Relaxed structures: KLaPdO3

Films of KLaPdO3 with (100) faces were cut to different thicknesses. Each has the bulk's composition, and bare surfaces. The in-plane lattice was held at the bulk's, and all atoms relaxed.

KLaPdO3 (C2/m), relaxed in PBE (VASP):
{"group": "C2/m", "cell": {"a": 13.504, "b": 4.002, "c": 7.626, "beta": 105.41}, "sites": [["K", "4i", 0.1425, 0.5, 0.5655], ["La", "4i", 0.1504, 0.5, 0.083], ["O", "4i", 0.0076, 0.5, 0.8098], ["O", "4i", 0.1506, 0, 0.2825], ["O", "4i", 0.1673, 0, 0.8641], ["Pd", "4i", 0.0071, 0, 0.7744]]}

The (100) surface of KLaPdO3 (C2/m), 6.5 Å film, relaxed in PBE (VASP):
12
Lattice="7.6265 0 0 0 4.0021 0 0 0 17.3658" pbc="T T F"
O 0.253 2.001 6.61
O 3.35 2.001 6.611
K 5.614 0 6.713
La 1.801 0 6.756
O 0.368 0 8.682
O 3.233 0 8.683
Pd 0.095 2.001 8.682
Pd 3.506 2.001 8.683
La 1.8 0 10.61
K 5.613 0 10.653
O 0.251 2.001 10.755
O 3.348 2.001 10.755

The (100) surface of KLaPdO3 (C2/m), 13.0 Å film, relaxed in PBE (VASP):
24
Lattice="7.6265 0 0 0 4.0021 0 0 0 23.8844" pbc="T T F"
O 0.283 2.001 6.564
K 5.64 0 6.698
O 3.384 2.001 6.691
La 1.821 0 6.781
O 0.31 0 8.603
Pd 0.076 2.001 8.623
O 3.221 0 8.73
Pd 3.516 2.001 8.743
K 5.621 0 10.515
La 1.694 0 10.669
O 0.185 2.001 10.696
O 3.421 2.001 10.844
O 1.981 0 13.041
O 5.216 0 13.188
La 3.708 2.001 13.215
K 7.407 2.001 13.369
Pd 1.886 0 15.141
O 2.18 2.001 15.154
Pd 5.325 0 15.261
O 5.091 2.001 15.281
La 3.581 2.001 17.104
O 2.017 0 17.194
K 7.387 2.001 17.186
O 5.119 0 17.32

The (100) surface of KLaPdO3 (C2/m), 19.6 Å film, relaxed in PBE (VASP):
36
Lattice="7.6265 0 0 0 4.0021 0 0 0 30.403" pbc="T T F"
O 0.291 2.001 6.562
K 5.645 0 6.704
O 3.392 2.001 6.694
La 1.827 0 6.78
O 0.313 0 8.599
Pd 0.078 2.001 8.621
O 3.229 0 8.729
Pd 3.523 2.001 8.747
K 5.619 0 10.528
La 1.699 0 10.664
O 0.181 2.001 10.692
O 3.426 2.001 10.85
O 1.968 0 13.027
O 5.206 0 13.238
La 3.693 2.001 13.239
K 7.396 2.001 13.355
Pd 1.865 0 15.112
O 2.127 2.001 15.104
Pd 5.337 0 15.291
O 5.075 2.001 15.299
K 7.432 2.001 17.048
O 1.995 0 17.165
La 3.509 2.001 17.164
O 5.233 0 17.376
O 3.775 2.001 19.553
La 5.503 0 19.739
O 7.021 2.001 19.711
K 1.583 0 19.875
O 3.973 0 21.674
Pd 3.678 2.001 21.656
O 6.888 0 21.804
Pd 7.124 2.001 21.782
La 5.374 0 23.623
K 1.557 0 23.699
O 3.81 2.001 23.709
O 6.91 2.001 23.841
